Relaxed structures: SrAl2Te4

One point defect at a time was put into SrAl2Te4: Al vacancy; Te vacancy (site 2 of 2); Al-on-Te antisite (site 2 of 2). The perfect cell has 28 atoms. Its lattice was held, and the atoms relaxed.

SrAl2Te4 (Cccm), relaxed in r2SCAN+D3(BJ):
{"group": "Cccm", "cell": {"a": 6.717, "b": 11.722, "c": 11.759}, "sites": [["Al", "8l", 0.0011, 0.2572, 0], ["Sr", "4a", 0, 0, 0.25], ["Te", "8k", 0.25, 0.25, 0.1722], ["Te", "8l", 0.2388, 0.0781, 0.5]]}

A neutral Al vacancy in SrAl2Te4 (Cccm), 28-atom cell, spin-polarized, relaxed in r2SCAN:
27
Lattice="-6.756 0 0 -3.378 5.9266 0 0 0 -23.7793" pbc="T T T"
Te -5.09 2.981 -22.362
Sr -6.758 0.006 -21.002
Te -1.717 2.963 -20
Te -5.183 0.963 -17.983
Al -3.383 2.871 -17.963
Al -6.802 3.063 -17.963
Te -5.001 4.97 -17.985
Te -1.714 2.966 -15.916
Sr -3.407 5.926 -14.934
Te -5.093 2.96 -13.927
Te -1.62 0.948 -11.89
Al -3.413 2.865 -11.89
Al -6.774 3.057 -11.89
Te -8.567 4.974 -11.89
Te -5.093 2.96 -9.853
Sr -3.407 5.926 -8.845
Te -1.714 2.966 -7.863
Te -5.183 0.963 -5.797
Al -3.383 2.871 -5.817
Al -6.802 3.063 -5.817
Te -5.001 4.97 -5.794
Te -1.717 2.963 -3.779
Sr -6.758 0.006 -2.777
Te -5.09 2.981 -1.417
Te -1.732 0.622 0
Al -2.819 2.918 0
Te -8.396 5.201 0

A neutral Al vacancy in SrAl2Te4 (Cccm), 28-atom cell, spin-polarized, relaxed in PBEsol:
27
Lattice="-6.6829 0 0 -3.3415 5.7884 0 0 0 -23.2524" pbc="T T T"
Te -5.072 2.933 -21.836
Sr -10.011 5.785 -20.533
Te -1.703 2.878 -19.62
Te -5.128 0.875 -17.576
Al -3.344 2.797 -17.561
Al -6.735 2.987 -17.564
Te -4.95 4.907 -17.592
Te -1.696 2.895 -15.496
Sr -3.374 5.785 -14.603
Te -5.04 2.89 -13.68
Te -1.605 0.863 -11.626
Al -3.379 2.796 -11.626
Al -6.701 2.987 -11.626
Te -8.475 4.92 -11.626
Te -5.04 2.89 -9.573
Sr -3.374 5.785 -8.649
Te -1.696 2.895 -7.756
Te -5.128 0.875 -5.677
Al -3.344 2.797 -5.692
Al -6.735 2.987 -5.688
Te -4.95 4.907 -5.66
Te -1.703 2.878 -3.633
Sr -10.011 5.785 -2.72
Te -5.072 2.933 -1.416
Te -1.688 0.575 0
Al -2.78 2.878 0
Te -8.246 5.149 0

A neutral Al vacancy in SrAl2Te4 (Cccm), 28-atom cell, spin-polarized, relaxed in r2SCAN+D3(BJ):
27
Lattice="-6.7167 0 0 -3.3584 5.861 0 0 0 -23.5177" pbc="T T T"
Te -5.076 2.953 -22.1
Sr -6.714 0.005 -20.767
Te -1.707 2.926 -19.805
Te -5.142 0.929 -17.785
Al -3.361 2.843 -17.767
Al -6.763 3.022 -17.768
Te -4.982 4.934 -17.792
Te -1.703 2.933 -15.719
Sr -3.388 5.859 -14.771
Te -5.063 2.927 -13.796
Te -1.62 0.914 -11.759
Al -3.393 2.837 -11.759
Al -6.734 3.018 -11.759
Te -8.507 4.941 -11.759
Te -5.063 2.927 -9.721
Sr -3.388 5.859 -8.747
Te -1.703 2.933 -7.799
Al -3.361 2.843 -5.751
Al -6.763 3.022 -5.75
Te -5.142 0.929 -5.733
Te -4.982 4.934 -5.726
Te -1.707 2.926 -3.713
Sr -6.714 0.005 -2.751
Te -5.076 2.953 -1.418
Te -1.725 0.609 0
Al -2.808 2.896 0
Te -8.324 5.159 0

A neutral Te vacancy (site 2 of 2) in SrAl2Te4 (Cccm), 28-atom cell, relaxed in r2SCAN:
27
Lattice="-6.756 0 0 -3.378 5.9266 0 0 0 -23.7793" pbc="T T T"
Te -5.034 2.883 -21.86
Sr -3.459 5.902 -20.812
Te -8.442 2.995 -19.93
Te -5.16 0.972 -17.87
Al -3.377 2.895 -17.897
Al -6.765 3.075 -17.891
Te -4.988 5.003 -17.856
Te -8.452 2.985 -15.866
Sr -6.75 0.03 -14.879
Te -5.068 2.995 -13.92
Te -1.601 0.981 -11.89
Al -3.389 2.9 -11.89
Al -6.747 3.085 -11.89
Te -8.534 5.006 -11.89
Te -5.068 2.995 -9.86
Sr -6.75 0.03 -8.9
Te -8.452 2.985 -7.913
Te -5.16 0.972 -5.909
Al -3.377 2.895 -5.882
Al -6.765 3.075 -5.889
Te -4.988 5.003 -5.923
Te -8.442 2.995 -3.85
Sr -3.459 5.902 -2.967
Te -5.034 2.883 -1.919
Te -1.537 0.616 0
Al -3.061 2.871 0
Al -7 3.005 0

A neutral Te vacancy (site 2 of 2) in SrAl2Te4 (Cccm), 28-atom cell, relaxed in PBEsol:
27
Lattice="-6.6829 0 0 -3.3415 5.7884 0 0 0 -23.2524" pbc="T T T"
Te -5.003 2.833 -21.325
Sr -3.396 5.755 -20.385
Te -8.348 2.914 -19.579
Te -5.097 0.883 -17.495
Al -3.337 2.826 -17.527
Al -6.688 3.001 -17.522
Te -4.931 4.948 -17.479
Te -8.356 2.912 -15.479
Sr -6.673 0.024 -14.559
Te -5.009 2.919 -13.675
Te -1.581 0.89 -11.626
Al -3.35 2.826 -11.626
Al -6.667 3.007 -11.626
Te -8.435 4.943 -11.626
Te -5.009 2.919 -9.577
Sr -6.673 0.024 -8.693
Te -8.356 2.912 -7.773
Te -5.097 0.883 -5.758
Te -4.931 4.948 -5.773
Al -3.337 2.826 -5.726
Al -6.688 3.001 -5.73
Te -8.348 2.914 -3.673
Sr -3.396 5.755 -2.868
Te -5.003 2.833 -1.927
Te -1.562 0.578 0
Al -3.055 2.858 0
Al -6.946 2.979 0

A neutral Te vacancy (site 2 of 2) in SrAl2Te4 (Cccm), 28-atom cell, relaxed in r2SCAN+D3(BJ):
27
Lattice="-6.7167 0 0 -3.3584 5.861 0 0 0 -23.5177" pbc="T T T"
Te -5.019 2.856 -21.603
Sr -3.419 5.83 -20.599
Te -8.389 2.956 -19.735
Te -5.116 0.937 -17.676
Al -3.355 2.867 -17.702
Al -6.721 3.036 -17.697
Te -4.964 4.969 -17.665
Te -8.399 2.951 -15.672
Sr -6.71 0.028 -14.717
Te -5.037 2.96 -13.789
Te -1.6 0.946 -11.759
Al -3.367 2.872 -11.759
Al -6.706 3.045 -11.759
Te -8.472 4.971 -11.759
Te -5.037 2.96 -9.729
Sr -6.71 0.028 -8.801
Te -8.399 2.951 -7.845
Te -4.964 4.969 -5.853
Te -5.116 0.937 -5.842
Al -3.355 2.867 -5.815
Al -6.721 3.036 -5.821
Te -8.389 2.956 -3.782
Sr -3.419 5.83 -2.918
Te -5.019 2.856 -1.914
Te -1.562 0.606 0
Al -3.061 2.857 0
Al -6.98 2.998 0

A neutral Al-on-Te antisite (site 2 of 2) in SrAl2Te4 (Cccm), 28-atom cell, spin-polarized, relaxed in r2SCAN:
28
Lattice="-6.756 0 0 -3.378 5.9266 0 0 0 -23.7793" pbc="T T T"
Te -4.959 2.592 -21.692
Sr -3.618 5.874 -20.806
Te -8.433 3.07 -19.929
Te -5.175 1.024 -17.864
Al -3.391 2.951 -17.901
Al -6.775 3.126 -17.876
Te -5.008 5.058 -17.823
Te -8.472 3.031 -15.865
Sr -6.747 0.091 -14.872
Te -5.079 3.056 -13.919
Te -1.611 1.039 -11.89
Al -3.4 2.958 -11.89
Al -6.756 3.143 -11.89
Te -8.543 5.063 -11.89
Te -5.079 3.056 -9.86
Sr -6.747 0.091 -8.908
Te -8.472 3.031 -7.914
Te -5.008 5.058 -5.956
Te -5.175 1.024 -5.916
Al -3.391 2.951 -5.878
Al -6.775 3.126 -5.903
Te -8.433 3.07 -3.85
Sr -3.618 5.874 -2.973
Te -4.959 2.592 -2.088
Te -1.563 0.737 0
Al -6.569 2.838 0
Al -3.33 2.753 0
Al -8.302 4.698 0

A neutral Al-on-Te antisite (site 2 of 2) in SrAl2Te4 (Cccm), 28-atom cell, spin-polarized, relaxed in PBEsol (doubtful):
28
Lattice="-6.6829 0 0 -3.3415 5.7884 0 0 0 -23.2524" pbc="T T T"
Te -4.915 2.523 -21.197
Sr -3.583 5.697 -20.397
Te -8.332 2.983 -19.615
Al -3.356 2.864 -17.573
Te -5.119 0.915 -17.528
Al -6.701 3.035 -17.535
Te -4.957 4.985 -17.451
Te -1.703 2.932 -15.51
Sr -6.663 0.067 -14.563
Te -5.02 2.965 -13.677
Te -1.588 0.932 -11.626
Al -3.362 2.864 -11.626
Al -6.675 3.048 -11.626
Te -8.445 4.981 -11.626
Te -5.02 2.965 -9.575
Sr -6.663 0.067 -8.689
Te -1.703 2.932 -7.742
Te -4.957 4.985 -5.801
Te -5.119 0.915 -5.724
Al -3.356 2.864 -5.68
Al -6.701 3.035 -5.718
Te -8.332 2.983 -3.637
Sr -3.583 5.697 -2.855
Te -4.915 2.523 -2.055
Te -1.702 0.662 0
Al -6.586 2.775 0
Al -3.238 2.909 0
Al -8.049 4.937 0

A neutral Al-on-Te antisite (site 2 of 2) in SrAl2Te4 (Cccm), 28-atom cell, spin-polarized, relaxed in r2SCAN+D3(BJ):
28
Lattice="-6.7167 0 0 -3.3584 5.861 0 0 0 -23.5177" pbc="T T T"
Te -4.934 2.562 -21.439
Sr -3.606 5.795 -20.588
Te -8.376 3.04 -19.741
Te -5.135 0.985 -17.677
Al -3.37 2.919 -17.716
Al -6.733 3.083 -17.684
Te -4.988 5.021 -17.624
Te -8.423 2.99 -15.677
Sr -6.703 0.083 -14.71
Te -5.047 3.016 -13.788
Te -1.61 0.999 -11.759
Al -3.378 2.924 -11.759
Al -6.714 3.096 -11.759
Te -8.48 5.022 -11.759
Te -5.047 3.016 -9.73
Sr -6.703 0.083 -8.808
Te -8.423 2.99 -7.841
Te -4.988 5.021 -5.893
Te -5.135 0.985 -5.841
Al -3.37 2.919 -5.802
Al -6.733 3.083 -5.833
Te -8.376 3.04 -3.777
Sr -3.606 5.795 -2.929
Te -4.934 2.562 -2.079
Te -1.59 0.726 0
Al -6.547 2.812 0
Al -3.307 2.772 0
Al -8.228 4.712 0
